Relaxed structures: Fe2Hf3Si4

Films of Fe2Hf3Si4 with (010) faces were cut to different thicknesses. Each has the bulk's composition, and bare surfaces. Indices refer to the conventional cell of the ordered crystal (C2/m). The in-plane lattice was held at the bulk's, and all atoms relaxed.

The (010) surface of Fe2Hf3Si4 (C2/m), 3.9 Å film, spin-polarized, relaxed in r2SCAN:
18
Lattice="7.4473 0.0153 0 -3.1381 9.2136 0 0 0 14.9459" pbc="T T F"
Si -0.353 2.223 6.3
Si 4.662 7.006 6.3
Fe 1.949 1.647 6.381
Si 3.284 3.725 6.446
Si 1.025 5.504 6.446
Fe 2.36 7.582 6.381
Hf 4.662 1.281 6.712
Hf -0.353 7.948 6.712
Hf -1.569 4.607 7.08
Hf 0 0 7.866
Hf 1.216 3.341 8.234
Hf 3.093 5.888 8.234
Si 2.594 0.897 8.5
Si 1.715 8.332 8.5
Si 6.231 2.399 8.645
Fe 3.929 2.975 8.565
Fe 0.38 6.254 8.565
Si -1.922 6.83 8.645

The (010) surface of Fe2Hf3Si4 (C2/m), 3.9 Å film, spin-polarized, relaxed in PBEsol:
18
Lattice="7.424 0.0019 0 -3.1448 9.1657 0 0 0 14.9459" pbc="T T F"
Si -0.312 2.256 6.296
Si 4.591 6.912 6.296
Si 3.21 3.735 6.421
Si 1.069 5.433 6.421
Fe 1.954 1.655 6.507
Fe 2.325 7.513 6.507
Hf 4.629 1.298 6.666
Hf -0.35 7.87 6.666
Hf -1.572 4.583 7.128
Hf 0 0 7.818
Hf 1.223 3.287 8.28
Hf 3.057 5.881 8.28
Fe 3.897 2.93 8.439
Fe 0.382 6.238 8.439
Si 2.641 0.85 8.525
Si 1.638 8.318 8.525
Si 6.164 2.329 8.65
Si -1.885 6.839 8.65

The (010) surface of Fe2Hf3Si4 (C2/m), 5.8 Å film, spin-polarized, relaxed in r2SCAN:
27
Lattice="7.4473 0.0153 0 -3.1381 9.2136 0 0 0 16.8917" pbc="T T F"
Si 3.189 3.824 6.329
Si 1.12 5.404 6.329
Fe 1.995 1.685 6.383
Si -0.294 2.109 6.399
Si 4.603 7.119 6.399
Fe 2.314 7.544 6.383
Hf 4.633 1.294 6.563
Hf -0.323 7.935 6.563
Hf -1.569 4.607 6.799
Hf 0 0 8.446
Si 2.681 0.811 8.446
Si 6.051 2.537 8.446
Fe 3.796 2.948 8.446
Hf 1.154 3.414 8.446
Hf 3.155 5.815 8.446
Fe 0.514 6.281 8.446
Si -1.742 6.692 8.446
Si 1.629 8.418 8.446
Hf -1.569 4.607 10.093
Hf 4.633 1.294 10.329
Hf -0.323 7.935 10.329
Fe 1.995 1.685 10.509
Si -0.294 2.109 10.492
Si 4.603 7.119 10.492
Fe 2.314 7.544 10.509
Si 3.189 3.824 10.563
Si 1.12 5.404 10.563

The (010) surface of Fe2Hf3Si4 (C2/m), 5.8 Å film, spin-polarized, relaxed in PBEsol:
27
Lattice="7.424 0.0019 0 -3.1448 9.1657 0 0 0 16.8917" pbc="T T F"
Si -0.142 2.118 6.382
Si 3.183 3.735 6.412
Si 1.096 5.433 6.412
Si 4.421 7.05 6.382
Fe 2.118 1.671 6.489
Fe 2.161 7.496 6.489
Hf 4.702 1.223 6.582
Hf -0.423 7.944 6.582
Hf -1.572 4.583 6.826
Hf 0 0 8.446
Si 2.668 0.833 8.446
Si 6.106 2.508 8.446
Fe 3.865 2.864 8.446
Hf 1.208 3.398 8.446
Hf 3.071 5.77 8.446
Fe 0.414 6.304 8.446
Si -1.827 6.659 8.446
Si 1.611 8.334 8.446
Hf -1.572 4.583 10.066
Hf 4.702 1.223 10.309
Hf -0.423 7.944 10.309
Fe 2.118 1.671 10.402
Fe 2.161 7.496 10.402
Si -0.142 2.118 10.51
Si 3.183 3.735 10.48
Si 1.096 5.433 10.48
Si 4.421 7.05 10.51

The (010) surface of Fe2Hf3Si4 (C2/m), 7.8 Å film, spin-polarized, relaxed in r2SCAN:
36
Lattice="7.4473 0.0153 0 -3.1381 9.2136 0 0 0 18.8376" pbc="T T F"
Si 3.191 3.786 6.311
Si 1.118 5.443 6.311
Fe 1.998 1.674 6.367
Si -0.283 2.135 6.423
Si 4.592 7.094 6.423
Fe 2.311 7.555 6.367
Hf 4.658 1.282 6.562
Hf -0.348 7.947 6.562
Hf -1.569 4.607 6.808
Hf 0 0 8.374
Si 2.708 0.83 8.407
Fe 3.786 2.96 8.42
Hf 1.153 3.43 8.395
Hf 3.157 5.799 8.395
Fe 0.523 6.269 8.42
Si 1.602 8.399 8.407
Si 6.013 2.592 8.486
Si -1.704 6.637 8.486
Hf 4.726 1.192 10.443
Fe 2.093 1.663 10.418
Si -0.135 2.031 10.351
Si 3.171 3.792 10.43
Si 1.139 5.437 10.43
Si 4.444 7.198 10.351
Fe 2.217 7.566 10.418
Hf -0.416 8.037 10.443
Hf -1.569 4.607 10.464
Hf 0 0 12.029
Hf 1.221 3.34 12.276
Hf 3.088 5.889 12.276
Si 6.161 2.487 12.415
Si -1.852 6.741 12.415
Si 2.687 0.836 12.526
Fe 3.88 2.948 12.471
Fe 0.429 6.281 12.471
Si 1.622 8.393 12.526

The (010) surface of Fe2Hf3Si4 (C2/m), 7.8 Å film, spin-polarized, relaxed in PBEsol:
36
Lattice="7.424 0.0019 0 -3.1448 9.1657 0 0 0 18.8376" pbc="T T F"
Si -0.218 2.123 6.416
Si 3.155 3.737 6.366
Si 1.124 5.431 6.366
Si 4.497 7.045 6.416
Fe 2.045 1.662 6.47
Fe 2.234 7.505 6.47
Hf 4.658 1.255 6.581
Hf -0.379 7.913 6.581
Hf -1.572 4.583 6.826
Hf 0 0 8.415
Si 2.681 0.816 8.433
Fe 3.759 2.881 8.438
Hf 1.139 3.415 8.414
Hf 3.14 5.752 8.414
Fe 0.52 6.286 8.438
Si 1.598 8.352 8.433
Si 5.989 2.573 8.485
Si -1.71 6.595 8.485
Hf 4.713 1.169 10.423
Fe 2.092 1.704 10.4
Si -0.137 2.012 10.352
Si 3.171 3.769 10.404
Hf -1.572 4.583 10.423
Si 1.108 5.399 10.404
Si 4.416 7.156 10.352
Fe 2.187 7.464 10.4
Hf -0.433 7.998 10.423
Hf 0 0 12.012
Hf 1.193 3.33 12.257
Hf 3.086 5.837 12.257
Si 6.069 2.462 12.422
Fe 3.806 2.922 12.368
Fe 0.473 6.245 12.368
Si -1.79 6.706 12.422
Si 2.696 0.848 12.472
Si 1.583 8.32 12.472
